Relaxed structures: AgZn2I5

Hydrostatic pressure was applied to AgZn2I5. The atoms and the lattice relaxed at each pressure.

AgZn2I5 (P1), relaxed in PBEsol (our DFT code):
8
Lattice="6.7628 0.2262 0.1466 2.9268 6.3644 -0.0497 2.7945 1.4726 6.9287" pbc="T T T"
I 2.594 0.343 0.072
I 8.445 4.786 1.898
Zn 6.502 6.602 2.362
I 4.996 2.328 3.096
Zn 3.288 4.136 3.85
I 4.855 6.221 4.339
I 8.495 4.008 5.968
Ag 12.365 8.015 7.012

AgZn2I5 (P1), relaxed in r2SCAN+D3(BJ)-ATM (our DFT code):
8
Lattice="6.6423 0.3354 0.2084 2.976 6.4434 -0.1201 2.8319 1.419 7.0266" pbc="T T T"
Ag 6.416 0.374 0.22
I 2.527 0.472 0.184
I 8.439 4.797 1.868
Zn 6.559 6.666 2.369
I 5.075 2.279 3.201
Zn 3.345 4.136 3.832
I 4.884 6.252 4.327
I 8.396 4.178 6.005

AgZn2I5 (P1), relaxed in PBEsol+D3 (SIESTA):
8
Lattice="6.4138 0.3537 0.1834 2.9082 6.0503 -0.0692 2.7231 1.4018 6.7109" pbc="T T T"
Ag 6.169 0.379 0.292
I 8.127 4.286 1.738
Zn 6.444 6.247 2.259
I 5.058 2.18 3.084
Zn 3.229 3.91 3.724
I 4.686 6.06 4.144
I 7.998 4.169 5.83
I 5.174 1.912 6.762

AgZn2I5 (P1), at 1.5 GPa, relaxed in r2SCAN (our DFT code):
8
Lattice="6.2143 0.3419 0.2341 2.7937 6.5463 -0.4368 2.6998 1.0718 6.832" pbc="T T T"
I 2.337 0.402 0.204
Ag 5.754 0.68 0.391
I 8.015 4.651 1.488
Zn 6.238 6.552 2.028
I 4.957 2.09 3.099
Zn 3.175 3.976 3.486
I 4.633 6.124 4.001
I 7.781 4.01 5.658

AgZn2I5 (P1), at 1.5 GPa, relaxed in PBEsol (our DFT code):
8
Lattice="6.1114 0.3273 0.2325 2.7398 6.4063 -0.4354 2.6587 1.0353 6.6774" pbc="T T T"
I 2.289 0.386 0.146
Ag 5.653 0.687 0.469
I 7.875 4.49 1.398
Zn 6.144 6.399 1.957
I 4.931 2.039 3.054
Zn 3.121 3.887 3.39
I 4.542 6.022 3.925
I 7.607 3.895 5.538

AgZn2I5 (P1), at 1.5 GPa, relaxed in r2SCAN+D3(BJ)-ATM (our DFT code):
8
Lattice="5.8917 0.313 0.2132 2.6216 6.7046 -0.72 2.5486 0.7929 6.7901" pbc="T T T"
I 2.191 0.312 0.242
Ag 5.289 0.94 0.301
I 7.618 4.553 1.242
Zn 5.939 6.497 1.766
I 4.781 1.941 3.07
Zn 3.007 3.866 3.271
I 4.394 6.07 3.777
I 7.311 3.91 5.442

AgZn2I5 (P1), at 1.5 GPa, relaxed in PBEsol+D3 (SIESTA):
8
Lattice="6.1345 0.2702 0.1493 2.7108 6.0732 -0.3452 2.5701 1.0906 6.5244" pbc="T T T"
I 2.317 0.349 0.051
Ag 5.758 0.658 0.504
I 7.808 4.106 1.298
Zn 6.128 6.01 1.959
I 4.93 1.985 2.996
Zn 3.034 3.719 3.365
I 4.422 5.868 3.852
I 7.476 3.842 5.383

AgZn2I5 (P1), at 3 GPa, relaxed in r2SCAN (our DFT code):
8
Lattice="5.8394 0.2993 0.205 2.6027 6.6352 -0.7264 2.516 0.7854 6.7051" pbc="T T T"
I 2.157 0.316 0.223
Ag 5.207 0.9 0.293
I 7.55 4.471 1.19
Zn 5.907 6.427 1.722
I 4.769 1.923 3.047
Zn 2.981 3.817 3.222
I 4.354 6.019 3.719
I 7.23 3.888 5.379

AgZn2I5 (P1), at 3 GPa, relaxed in PBEsol (our DFT code):
8
Lattice="5.7109 0.2865 0.1992 2.5367 6.5401 -0.7341 2.459 0.7485 6.566" pbc="T T T"
I 2.087 0.292 0.181
Ag 5.05 0.93 0.318
I 7.374 4.331 1.106
Zn 5.798 6.312 1.651
I 4.723 1.876 3.018
Zn 2.925 3.738 3.131
I 4.247 5.942 3.646
I 7.03 3.828 5.266

AgZn2I5 (P1), at 3 GPa, relaxed in r2SCAN+D3(BJ)-ATM (our DFT code):
8
Lattice="5.8039 0.2928 0.2006 2.5821 6.5966 -0.7292 2.4972 0.7722 6.6556" pbc="T T T"
I 2.138 0.311 0.212
Ag 5.162 0.901 0.293
I 7.499 4.417 1.158
Zn 5.877 6.379 1.699
I 4.756 1.907 3.038
Zn 2.96 3.783 3.191
I 4.319 5.985 3.686
I 7.171 3.87 5.338

AgZn2I5 (P1), at 3 GPa, relaxed in PBEsol+D3 (SIESTA):
8
Lattice="5.634 0.2436 0.1792 2.4637 6.4262 -0.7811 2.4057 0.6672 6.4424" pbc="T T T"
I 2.051 0.266 0.183
Ag 4.963 1.007 0.302
I 7.238 4.123 0.974
Zn 5.717 6.107 1.582
I 4.702 1.775 3.024
Zn 2.861 3.564 3.002
I 4.114 5.807 3.523
I 6.858 3.766 5.097

AgZn2I5 (P1), at 4.5 GPa, relaxed in r2SCAN (our DFT code):
8
Lattice="5.7673 0.2856 0.1958 2.5619 6.5435 -0.7235 2.4767 0.7669 6.5965" pbc="T T T"
I 2.113 0.312 0.203
Ag 5.113 0.883 0.293
I 7.447 4.359 1.128
Zn 5.849 6.324 1.68
I 4.747 1.895 3.023
Zn 2.939 3.745 3.16
I 4.285 5.945 3.654
I 7.109 3.852 5.294

AgZn2I5 (P1), at 4.5 GPa, relaxed in PBEsol (our DFT code):
8
Lattice="5.6454 0.2721 0.1906 2.4976 6.4556 -0.7303 2.4228 0.7318 6.4638" pbc="T T T"
I 2.042 0.288 0.168
Ag 4.953 0.909 0.312
I 7.277 4.226 1.05
Zn 5.748 6.217 1.617
I 4.706 1.851 2.995
Zn 2.889 3.67 3.069
I 4.183 5.873 3.585
I 6.926 3.8 5.185

AgZn2I5 (P1), at 4.5 GPa, relaxed in r2SCAN+D3(BJ)-ATM (our DFT code):
8
Lattice="5.7435 0.2798 0.194 2.5468 6.5021 -0.7177 2.4653 0.7619 6.5541" pbc="T T T"
I 2.102 0.309 0.195
Ag 5.085 0.874 0.298
I 7.412 4.312 1.109
Zn 5.829 6.279 1.669
I 4.738 1.883 3.015
Zn 2.924 3.717 3.137
I 4.258 5.915 3.632
I 7.071 3.836 5.264

AgZn2I5 (P1), at 4.5 GPa, relaxed in PBEsol+D3 (SIESTA):
8
Lattice="5.5857 0.2334 0.178 2.4345 6.3695 -0.7709 2.385 0.6591 6.3501" pbc="T T T"
I 2.009 0.263 0.186
Ag 4.879 0.985 0.285
I 7.169 4.054 0.938
Zn 5.691 6.046 1.566
I 4.695 1.759 3.002
Zn 2.845 3.512 2.95
I 4.066 5.762 3.476
I 6.789 3.763 5.03
